Relaxed structures: Mn2Ge

Films of Mn2Ge with (10-10) faces were cut to different thicknesses. Each has the bulk's composition, and bare surfaces. The in-plane lattice was held at the bulk's, and all atoms relaxed.

The (10-10) surface of Mn2Ge (P63/mmc), 3.6 Å film, spin-polarized, relaxed in PBEsol:
6
Lattice="4.1096 0 0 0 4.9759 0 0 0 15.3726" pbc="T T F"
Mn 0 1.244 6.448
Ge 0 3.732 6.478
Mn 2.055 0 7.686
Mn 2.055 2.488 7.686
Ge 0 1.244 8.895
Mn 0 3.732 8.924

The (10-10) surface of Mn2Ge (P63/mmc), 7.1 Å film, spin-polarized, relaxed in PBEsol:
12
Lattice="4.1096 0 0 0 4.9759 0 0 0 18.9314" pbc="T T F"
Mn 0 1.244 6.273
Ge 0 3.732 6.592
Mn 2.055 2.499 7.676
Mn 2.055 4.965 7.676
Ge 0 1.244 8.738
Mn 0 3.732 9.044
Mn 2.055 1.244 9.887
Ge 2.055 3.732 10.194
Mn 0 0.011 11.255
Mn 0 2.477 11.255
Ge 2.055 1.244 12.34
Mn 2.055 3.732 12.658

The (10-10) surface of Mn2Ge (P63/mmc), 10.7 Å film, spin-polarized, relaxed in PBEsol:
18
Lattice="4.1096 0 0 0 4.9759 0 0 0 22.4902" pbc="T T F"
Mn 0 1.244 6.349
Ge 0 3.732 6.526
Mn 2.055 2.502 7.674
Mn 2.055 4.962 7.674
Ge 0 1.244 8.776
Mn 0 3.732 8.972
Mn 2.055 1.244 9.9
Ge 2.055 3.732 10.173
Mn 0 0 11.245
Mn 0 2.488 11.245
Ge 2.055 1.244 12.317
Mn 2.055 3.732 12.59
Mn 0 1.244 13.518
Ge 0 3.732 13.714
Mn 2.055 0.014 14.817
Mn 2.055 2.474 14.817
Ge 0 1.244 15.964
Mn 0 3.732 16.141

The (10-10) surface of Mn2Ge (P63/mmc), 14.2 Å film, spin-polarized, relaxed in PBEsol:
24
Lattice="4.1096 0 0 0 4.9759 0 0 0 26.0491" pbc="T T F"
Mn 0 1.244 6.331
Ge 0 3.732 6.482
Mn 2.055 0.003 7.645
Mn 2.055 2.485 7.645
Ge 0 1.244 8.775
Mn 0 3.732 8.925
Mn 2.055 1.244 10.01
Ge 2.055 3.732 10.069
Mn 0 0.003 11.249
Mn 0 2.485 11.249
Ge 2.055 1.244 12.398
Mn 2.055 3.732 12.449
Mn 0 1.244 13.6
Ge 0 3.732 13.651
Mn 2.055 2.491 14.8
Mn 2.055 4.973 14.8
Ge 0 1.244 15.98
Mn 0 3.732 16.039
Mn 2.055 1.244 17.124
Ge 2.055 3.732 17.274
Mn 0 2.491 18.404
Mn 0 4.973 18.404
Ge 2.055 1.244 19.567
Mn 2.055 3.732 19.718
